Relaxed structures: Li4CuBr5

In Li4CuBr5, one Br atom in 15 (site 3 of 5) was replaced by Cl, Se or Te. All runs used one cell of 30 atoms, in which the atoms and the lattice relaxed.

Li4CuBr5 (R3m), relaxed in r2SCAN+rVV10:
{"group": "R3m", "cell": {"a": 4.069, "c": 49.875}, "sites": [["Br", "3a", 0, 0, 0.0504], ["Br", "3a", 0, 0, 0.2485], ["Br", "3a", 0, 0, 0.451], ["Br", "3a", 0, 0, 0.6494], ["Br", "3a", 0, 0, 0.8481], ["Cu", "3a", 0, 0, 0.799], ["Li", "3a", 0, 0, 0], ["Li", "3a", 0, 0, 0.1981], ["Li", "3a", 0, 0, 0.4006], ["Li", "3a", 0, 0, 0.5991]]}

Cl substituting for Br (site 3 of 5) in Li4CuBr5 (R3m), 1 in 15, relaxed in r2SCAN:
30
Lattice="6.1133 -3.5295 0.0001 6.1134 3.5296 0 -2.0376 1.1764 16.7059" pbc="T T T"
Br 2.032 -1.173 0.86
Br 6.119 -1.173 0.854
Br 4.076 2.346 0.854
Li 2.036 -1.176 3.391
Li 6.114 -1.176 3.383
Li 4.075 2.352 3.383
Br 4.078 -2.355 4.266
Br 2.038 1.18 4.27
Br 6.111 1.175 4.27
Li 4.085 -2.359 6.799
Li 2.038 1.188 6.802
Li 6.104 1.171 6.802
Br 0.014 -0.008 7.655
Br 4.061 -0.009 7.655
Br 8.152 0.017 7.655
Cu 0.081 -0.047 10.123
Cu 3.995 -0.047 10.123
Cu 8.151 0.094 10.123
Cl 2.038 -1.177 10.796
Br 6.114 -1.176 10.807
Br 4.076 2.353 10.807
Li 2.038 -1.177 13.183
Li 6.114 -1.176 13.325
Li 4.076 2.353 13.325
Br 4.056 -2.342 14.149
Br 2.038 1.153 14.149
Br 6.134 1.189 14.149
Li 4.068 -2.349 16.679
Li 2.037 1.166 16.679
Li 6.122 1.183 16.679

Cl substituting for Br (site 3 of 5) in Li4CuBr5 (R3m), 1 in 15, relaxed in PBEsol:
30
Lattice="6.0503 -3.4932 0.0001 6.0503 3.4931 0.0001 -2.0165 1.1642 16.6141" pbc="T T T"
Br 2.01 -1.161 0.861
Br 6.057 -1.161 0.854
Br 4.034 2.321 0.854
Li 2.015 -1.163 3.373
Li 6.051 -1.163 3.364
Li 4.033 2.327 3.364
Br 4.036 -2.33 4.256
Br 2.017 1.168 4.261
Br 6.047 1.163 4.261
Li 4.044 -2.335 6.77
Li 2.017 1.176 6.773
Li 6.041 1.159 6.773
Br 0.014 -0.008 7.634
Br 4.019 -0.009 7.634
Br 8.068 0.017 7.634
Cu 0.078 -0.045 10.072
Cu 3.956 -0.045 10.072
Cu 8.067 0.09 10.072
Cl 2.017 -1.164 10.706
Br 6.051 -1.164 10.732
Br 4.034 2.328 10.732
Li 2.017 -1.165 13.078
Li 6.051 -1.164 13.237
Li 4.034 2.328 13.237
Br 4.011 -2.315 14.067
Br 2.017 1.136 14.067
Br 6.075 1.178 14.067
Li 4.026 -2.324 16.578
Li 2.016 1.153 16.578
Li 6.06 1.171 16.578

Se substituting for Br (site 3 of 5) in Li4CuBr5 (R3m), 1 in 15, relaxed in r2SCAN:
30
Lattice="6.1035 -3.5239 0.0002 6.1035 3.5238 0.0001 -2.0343 1.1745 16.9007" pbc="T T T"
Br 2.043 -1.18 0.884
Br 6.095 -1.18 0.888
Br 4.069 2.359 0.888
Li 2.036 -1.176 3.408
Li 6.102 -1.176 3.414
Li 4.069 2.351 3.414
Br 4.067 -2.348 4.309
Br 2.034 1.173 4.303
Br 6.105 1.176 4.303
Li 4.058 -2.343 6.835
Li 2.034 1.162 6.831
Li 6.114 1.181 6.831
Br -0.011 0.006 7.701
Br 4.08 0.007 7.702
Br 8.137 -0.013 7.702
Cu 0.172 -0.099 10.223
Cu 3.897 -0.099 10.224
Cu 8.138 0.198 10.224
Br 6.103 -1.175 10.834
Br 4.069 2.349 10.833
Se 2.035 -1.175 11.079
Li 6.104 -1.175 13.441
Li 4.07 2.349 13.441
Li 2.035 -1.175 13.572
Br 4.102 -2.368 14.369
Br 2.035 1.212 14.369
Br 6.072 1.155 14.369
Li -2.022 1.168 16.894
Li 2.036 1.189 16.894
Li 6.092 1.166 16.894

Se substituting for Br (site 3 of 5) in Li4CuBr5 (R3m), 1 in 15, relaxed in PBEsol:
30
Lattice="6.0395 -3.4869 0.0002 6.0395 3.487 0.0001 -2.0128 1.1621 16.8158" pbc="T T T"
Br 2.023 -1.168 0.885
Br 6.03 -1.168 0.889
Br 4.027 2.336 0.889
Li 2.015 -1.163 3.39
Li 6.037 -1.163 3.396
Li 4.026 2.327 3.396
Br 4.025 -2.324 4.302
Br 2.013 1.161 4.295
Br 6.041 1.163 4.295
Li 4.015 -2.318 6.81
Li 2.013 1.15 6.804
Li 6.051 1.169 6.804
Br -0.01 0.006 7.683
Br 4.037 0.007 7.683
Br 8.052 -0.013 7.683
Cu 0.159 -0.092 10.168
Cu 3.867 -0.091 10.169
Cu 8.052 0.183 10.169
Br 6.039 -1.162 10.758
Br 4.026 2.325 10.758
Se 2.013 -1.162 11.027
Li 6.041 -1.163 13.346
Li 4.028 2.324 13.346
Li 2.014 -1.163 13.507
Br 4.063 -2.346 14.294
Br 6.004 1.14 14.294
Br 2.015 1.204 14.294
Li -1.999 1.154 16.799
Li 2.015 1.179 16.8
Li 6.026 1.153 16.8

Te substituting for Br (site 3 of 5) in Li4CuBr5 (R3m), 1 in 15, relaxed in r2SCAN:
30
Lattice="6.156 -3.5542 0.0008 6.1561 3.5544 0.0004 -2.0505 1.1839 16.9715" pbc="T T T"
Li 0.026 -0.015 0.038
Li 4.107 0.032 0.039
Li 8.181 -0.018 0.039
Br 2.071 -1.196 0.897
Br 6.138 -1.196 0.909
Br 4.105 2.391 0.908
Li 2.056 -1.187 3.423
Li 6.152 -1.187 3.441
Li 4.104 2.374 3.44
Br 4.099 -2.367 4.309
Br 2.052 1.179 4.296
Br 6.161 1.188 4.296
Li 4.081 -2.356 6.84
Li 2.052 1.157 6.83
Li 6.18 1.198 6.83
Br -0.028 0.016 7.669
Br 4.134 0.019 7.67
Br 8.207 -0.035 7.67
Cu 0.069 -0.04 10.189
Cu 4.037 -0.039 10.19
Cu 8.208 0.078 10.19
Br 6.156 -1.185 10.857
Br 4.105 2.37 10.857
Te 2.053 -1.185 11.146
Li 6.158 -1.186 13.511
Li 4.106 2.369 13.51
Li 2.053 -1.185 13.848
Br 4.167 -2.406 14.481
Br 6.096 1.148 14.481
Br 2.054 1.256 14.481

Te substituting for Br (site 3 of 5) in Li4CuBr5 (R3m), 1 in 15, relaxed in PBEsol:
30
Lattice="6.0944 -3.5186 0.001 6.0947 3.519 0.0005 -2.0295 1.1717 16.8582" pbc="T T T"
Li 0.028 -0.016 0.028
Li 4.066 0.036 0.029
Li 8.096 -0.02 0.03
Br 2.054 -1.186 0.893
Br 6.073 -1.185 0.906
Br 4.064 2.371 0.905
Li 2.037 -1.176 3.4
Li 6.091 -1.176 3.418
Li 4.064 2.351 3.418
Br 4.059 -2.343 4.295
Br 2.032 1.167 4.279
Br 6.1 1.176 4.279
Li 4.04 -2.332 6.806
Li 2.032 1.145 6.794
Li 6.119 1.186 6.794
Br -0.026 0.015 7.637
Br 4.092 0.018 7.637
Br 8.125 -0.034 7.638
Cu 0.059 -0.034 10.119
Cu 4.006 -0.033 10.12
Cu 8.126 0.067 10.12
Br 6.095 -1.173 10.765
Br 4.064 2.346 10.764
Te 2.032 -1.173 11.083
Li 6.097 -1.174 13.391
Li 4.066 2.345 13.391
Li 2.033 -1.174 13.767
Br 4.131 -2.385 14.378
Br 6.03 1.133 14.378
Br 2.034 1.25 14.378

Te substituting for Br (site 3 of 5) in Li4CuBr5 (R3m), 1 in 15, relaxed in r2SCAN+rVV10:
30
Lattice="6.1111 -3.5282 0.0009 6.1114 3.5288 0.0005 -2.0351 1.175 16.8413" pbc="T T T"
Li 0.028 -0.016 0.035
Li 4.077 0.036 0.035
Li 8.119 -0.02 0.036
Br 2.059 -1.189 0.888
Br 6.091 -1.188 0.901
Br 4.075 2.376 0.9
Li 2.042 -1.179 3.394
Li 6.107 -1.179 3.413
Li 4.075 2.357 3.413
Br 4.069 -2.349 4.279
Br 2.038 1.17 4.262
Br 6.117 1.179 4.263
Li 4.049 -2.338 6.789
Li 2.038 1.147 6.776
Li 6.137 1.191 6.776
Br -0.028 0.016 7.61
Br 4.105 0.02 7.61
Br 8.147 -0.036 7.611
Cu 0.067 -0.039 10.112
Cu 4.01 -0.037 10.113
Cu 8.149 0.075 10.113
Br 6.112 -1.177 10.778
Br 4.075 2.353 10.777
Te 2.038 -1.177 11.082
Li 6.113 -1.177 13.395
Li 4.076 2.352 13.394
Li 2.038 -1.177 13.766
Br 4.142 -2.391 14.368
Br 6.046 1.136 14.368
Br 2.039 1.253 14.367
